Relaxed structures: GaAl3N4

Biaxial strain was applied to GaAl3N4 in the (0001) plane. Positive strain is tensile. The atoms and the rest of the lattice relaxed, so that the only stress is the imposed one.

GaAl3N4 (P3m1), +1.5% biaxial strain in the (0001) plane, relaxed in PBEsol (VASP):
{"group": "P3m1", "cell": {"a": 3.177, "c": 9.996}, "sites": [["Al", "1b", "1/3", "2/3", 0.4988], ["Al", "1c", "2/3", "1/3", 0.252], ["Al", "1c", "2/3", "1/3", 0.7453], ["Ga", "1b", "1/3", "2/3", 0.9995], ["N", "1b", "1/3", "2/3", 0.1966], ["N", "1b", "1/3", "2/3", 0.6892], ["N", "1c", "2/3", "1/3", 0.4425], ["N", "1c", "2/3", "1/3", 0.936]]}

GaAl3N4 (P3m1), +3% biaxial strain in the (0001) plane, relaxed in PBEsol (VASP):
{"group": "P3m1", "cell": {"a": 3.224, "c": 9.904}, "sites": [["Al", "1b", "1/3", "2/3", 0.4977], ["Al", "1c", "2/3", "1/3", 0.2511], ["Al", "1c", "2/3", "1/3", 0.7441], ["Ga", "1b", "1/3", "2/3", 0.9983], ["N", "1b", "1/3", "2/3", 0.1978], ["N", "1b", "1/3", "2/3", 0.6901], ["N", "1c", "2/3", "1/3", 0.4437], ["N", "1c", "2/3", "1/3", 0.9371]]}

GaAl3N4 (P3m1), +3% biaxial strain in the (0001) plane, other dimensions held, relaxed in PBEsol (VASP):
{"group": "P3m1", "cell": {"a": 3.224, "c": 10.081}, "sites": [["Al", "1b", "1/3", "2/3", 0.4987], ["Al", "1c", "2/3", "1/3", 0.2519], ["Al", "1c", "2/3", "1/3", 0.7452], ["Ga", "1b", "1/3", "2/3", 0.9993], ["N", "1b", "1/3", "2/3", 0.1968], ["N", "1b", "1/3", "2/3", 0.6893], ["N", "1c", "2/3", "1/3", 0.4426], ["N", "1c", "2/3", "1/3", 0.9362]]}
